Relaxed structures: InN

Films of InN with (110) faces were cut to different thicknesses. Each has the bulk's composition, and bare surfaces. The in-plane lattice was held at the bulk's, and all atoms relaxed.

The (110) surface of InN (Fm-3m), 9.9 Å film, relaxed in PBEsol:
12
Lattice="3.2871 0 0 0 4.6486 0 0 0 21.2146" pbc="T T F"
In 1.644 0 6.541
N 1.644 2.324 6.626
N 0 0 8.093
In 0 2.324 8.068
In 1.644 0 9.815
N 1.644 2.324 9.822
N 0 0 11.393
In 0 2.324 11.399
In 1.644 0 13.146
N 1.644 2.324 13.121
N 0 0 14.589
In 0 2.324 14.674
